Computed properties of WNbS2TeSe (Pm)

This crystal was built from WSnS2Se2 (R3m; itself made from WS2 by substitution) by replacing Sn by Nb, then replacing 50% of the Se by Te in an ordered pattern.

Method
The geometry is from r2SCAN+rVV10 (our DFT code, 500 eV cutoff) under symmetry constraints. Single-point runs followed with the hybrid HSE06 (our DFT code). Values from rVV10 (our DFT code) follow a separate relaxation.

Computing times, on virtual CPUs of a shared AMD EPYC server
Method | k-points | One run
r2SCAN+rVV10 (our DFT code) | 9×5×3 | 2.4 min on 1 CPU
rVV10 (our DFT code) | 9×5×3 | 90 s on 1 CPU
LAK (VASP) | 9×5×3 | not given
OFR2 (VASP) | 9×5×3 | not given
HSE06 (our DFT code) | 9×5×3 | 80 s on 8 CPUs
HISS+SOC (our DFT code) | 9×5×3 | 8.4 min on 16 CPUs
One run is the wall time to compute the 12-atom cell from scratch, at fixed geometry with those k-points, plus any analysis of its bands, orbitals and charges, which differs between methods.

The formation energy's elemental references include the S8 molecule. HSE06 tends to make a metal's bands too wide and its moments too large, so a GGA is often nearer to measurement. The density of states is a broadened average over interpolated bands, and can be 20% or more from the value at the Fermi level itself.

Structure
The crystal is monoclinic (Pm). Its primitive cell in extended XYZ format, in Å:
12
Lattice="-1.6833 -2.9156 0 -5.0395 2.9095 -0.081 1.5244 -0.8801 -13.0528" pbc="T T T"
S -3.386 1.955 -1.876
S -1.753 -0.932 -1.822
S -0.023 0.013 -4.818
S -3.375 0.005 -4.815
Se -0.256 -1.796 -11.696
Se -3.345 -0.012 -7.961
Te -1.958 1.13 -11.394
Te 0.023 -0.013 -8.161
Nb -0.038 0.022 -0.332
Nb -3.473 0.061 -0.353
W -5.023 0.956 -6.332
W -1.701 0.982 -6.295

Properties
Property | Method and value
Formation energy (eV/atom) | r2SCAN+rVV10 gives −0.807, rVV10 gives −0.682
Volume per atom (Å³) | r2SCAN+rVV10 gives 21.35, rVV10 gives 21.95
Bulk modulus (GPa) | rVV10 gives 46
Density of states within 0.4 eV of E_F (states/eV per atom) | r2SCAN+rVV10 gives 0.38, HSE06 gives 0.29, rVV10 gives 0.44

It has no band gap in r2SCAN+rVV10. It has none in HSE06 or HISS+SOC either.

Stability
At 0 K, r2SCAN+rVV10 finds no imaginary vibration at the zone centre.